Relaxed structures: InGa2Sb3

Films of InGa2Sb3 were cut with (010) or (110) faces. Each has the bulk's composition, and bare surfaces. Indices refer to the conventional cell of the ordered crystal (Cmc21). On the hexagonal axes of the simpler crystal in which Ga and In aren't told apart, (010) is of the type {10-10} and (110) is of the type {21-30}. The in-plane lattice was held at the bulk's, and all atoms relaxed.

InGa2Sb3 (Cmc21), relaxed in HSE06 (our DFT code):
{"group": "Cmc2_1", "cell": {"a": 4.421, "b": 22.998, "c": 7.285}, "sites": [["Ga", "4a", 0, 0.0565, 0.5011], ["Ga", "4a", 0, 0.2783, 0.9994], ["In", "4a", 0, 0.3884, 0.5012], ["Sb", "4a", 0, 0.0506, 0.8657], ["Sb", "4a", 0, 0.2729, 0.3678], ["Sb", "4a", 0, 0.3885, 0.8896]]}

InGa2Sb3 (Cmc21), relaxed in LDA (CP2K):
{"group": "Cmc2_1", "cell": {"a": 4.362, "b": 22.682, "c": 7.196}, "sites": [["Ga", "4a", 0, 0.0566, 0.5013], ["Ga", "4a", 0, 0.2782, 0.9994], ["In", "4a", 0, 0.3882, 0.5014], ["Sb", "4a", 0, 0.0505, 0.8655], ["Sb", "4a", 0, 0.2727, 0.3673], ["Sb", "4a", 0, 0.3885, 0.8898]]}

The (010) surface of InGa2Sb3 (Cmc21), 11.4 Å film, relaxed in HSE06 (our DFT code):
12
Lattice="7.2856 0 0 0 4.4204 0 0 0 22.1333" pbc="T T F"
Sb 2.737 0 6.151
Ga 0.383 0 7.189
In 3.453 2.21 7.743
Sb 6.367 2.21 7.919
Sb 2.617 2.21 10.47
Ga 7.208 2.21 10.483
Ga 3.565 0 11.65
Sb 6.26 0 11.663
Sb 2.724 0 14.214
In 7.096 0 14.39
Ga 4.026 2.21 14.944
Sb 6.38 2.21 15.983

The (010) surface of InGa2Sb3 (Cmc21), 11.4 Å film, relaxed in PBEsol (our DFT code):
12
Lattice="7.2547 0 0 0 4.4009 0 0 0 22.1333" pbc="T T F"
Sb 2.741 0 6.178
Ga 0.397 0 7.228
In 3.43 2.2 7.78
Sb 6.335 2.2 7.925
Sb 2.596 2.2 10.488
Ga 7.169 2.2 10.475
Sb 6.223 0 11.645
Ga 3.541 0 11.658
Sb 2.707 0 14.209
In 7.058 0 14.353
Ga 4.025 2.2 14.905
Sb 6.369 2.2 15.955

The (010) surface of InGa2Sb3 (Cmc21), 11.4 Å film, relaxed in r2SCAN (our DFT code):
12
Lattice="7.2897 0 0 0 4.4171 0 0 0 22.1333" pbc="T T F"
Sb 2.738 0 6.161
Ga 0.388 0 7.193
In 3.458 2.209 7.757
Sb 6.375 2.209 7.908
Sb 2.612 2.209 10.484
Ga 7.208 2.209 10.474
Sb 6.257 0 11.649
Ga 3.563 0 11.66
Sb 2.73 0 14.225
In 7.103 0 14.376
Ga 4.032 2.209 14.941
Sb 6.383 2.209 15.972

The (010) surface of InGa2Sb3 (Cmc21), 11.4 Å film, relaxed in LDA (CP2K):
12
Lattice="7.1961 0 0 0 4.3617 0 0 0 22.1333" pbc="T T F"
Sb 2.72 0 6.23
Ga 0.386 0 7.246
In 3.411 2.181 7.815
Sb 6.284 2.181 7.944
Sb 2.574 2.181 10.497
Ga 7.11 2.181 10.476
Sb 6.172 0 11.637
Ga 3.512 0 11.657
Sb 2.686 0 14.189
In 7.009 0 14.318
Ga 3.984 2.181 14.887
Sb 6.318 2.181 15.903

The (110) surface of InGa2Sb3 (Cmc21), 8.6 Å film, relaxed in HSE06 (our DFT code):
24
Lattice="7.2856 0 0 0 11.7097 0 0 0 20.6791" pbc="T T F"
Sb 6.526 9.716 6.265
Sb 2.638 6.83 6.856
In 3.893 9.316 7.085
Sb 6.326 2.06 7.536
Ga 0.224 7.631 7.493
Ga 7.083 11.336 8.326
Sb 2.528 11.4 8.391
Ga 3.922 1.908 8.486
Ga 3.532 6.296 9.308
Sb 6.238 6.337 9.408
In 7.167 3.644 9.709
Sb 2.739 3.783 9.914
Sb 6.382 10.434 10.765
In 3.524 10.572 10.97
Sb 2.596 7.879 11.271
Ga 7.175 7.92 11.371
Ga 0.28 0.599 12.193
Sb 6.17 2.817 12.288
Ga 3.44 2.881 12.353
Sb 2.683 0.447 13.143
Ga 3.867 6.585 13.186
In 0.25 4.9 13.594
Sb 6.281 7.386 13.823
Sb 2.883 4.5 14.414

The (110) surface of InGa2Sb3 (Cmc21), 8.6 Å film, relaxed in PBEsol (our DFT code):
24
Lattice="7.2547 0 0 0 11.6499 0 0 0 20.6791" pbc="T T F"
Sb 6.506 9.673 6.301
Sb 2.629 6.791 6.876
In 3.887 9.263 7.147
Sb 6.309 2.038 7.548
Ga 0.234 7.602 7.532
Ga 7.036 11.271 8.37
Sb 2.496 11.359 8.384
Ga 3.917 1.896 8.509
Ga 3.519 6.284 9.323
Sb 6.208 6.289 9.409
In 7.129 3.605 9.733
Sb 2.722 3.779 9.895
Sb 6.35 10.365 10.784
In 3.501 10.539 10.946
Sb 2.581 7.855 11.27
Ga 7.146 7.86 11.356
Ga 0.29 0.598 12.17
Sb 6.123 2.785 12.295
Ga 3.409 2.873 12.309
Sb 2.682 0.456 13.131
Ga 3.862 6.542 13.148
In 0.26 4.881 13.532
Sb 6.257 7.353 13.803
Sb 2.878 4.47 14.378

The (110) surface of InGa2Sb3 (Cmc21), 8.6 Å film, relaxed in r2SCAN (our DFT code):
24
Lattice="7.2897 0 0 0 11.705 0 0 0 20.6791" pbc="T T F"
Sb 6.535 9.702 6.277
Sb 2.634 6.82 6.871
In 3.896 9.307 7.093
Sb 6.324 2.056 7.545
Ga 0.225 7.621 7.503
Ga 7.092 11.331 8.33
Sb 2.526 11.41 8.37
Ga 3.924 1.912 8.49
Ga 3.536 6.293 9.32
Sb 6.239 6.329 9.407
In 7.171 3.634 9.726
Sb 2.743 3.78 9.915
Sb 6.388 10.43 10.764
In 3.526 10.576 10.953
Sb 2.594 7.881 11.272
Ga 7.181 7.918 11.36
Ga 0.28 0.594 12.189
Sb 6.171 2.801 12.309
Ga 3.447 2.88 12.349
Sb 2.679 0.449 13.134
Ga 3.87 6.59 13.176
In 0.252 4.904 13.586
Sb 6.279 7.39 13.808
Sb 2.89 4.508 14.402

The (110) surface of InGa2Sb3 (Cmc21), 8.6 Å film, relaxed in LDA (CP2K):
24
Lattice="7.1961 0 0 0 11.5488 0 0 0 20.6791" pbc="T T F"
Sb 6.451 9.585 6.338
Sb 2.607 6.727 6.911
In 3.849 9.183 7.156
Ga 0.226 7.522 7.544
Sb 6.258 2.026 7.58
Ga 6.988 11.177 8.383
Sb 2.48 11.261 8.392
Ga 3.877 1.887 8.51
Ga 3.493 6.226 9.338
Sb 6.158 6.231 9.415
In 7.077 3.576 9.748
Sb 2.702 3.744 9.902
Sb 6.3 10.277 10.777
In 3.479 10.445 10.931
Sb 2.56 7.79 11.264
Ga 7.091 7.795 11.341
Ga 0.279 0.585 12.169
Ga 3.39 2.844 12.296
Sb 6.079 2.76 12.287
Sb 2.659 0.446 13.099
Ga 3.825 6.499 13.135
In 0.251 4.838 13.523
Sb 6.205 7.294 13.768
Sb 2.853 4.436 14.341
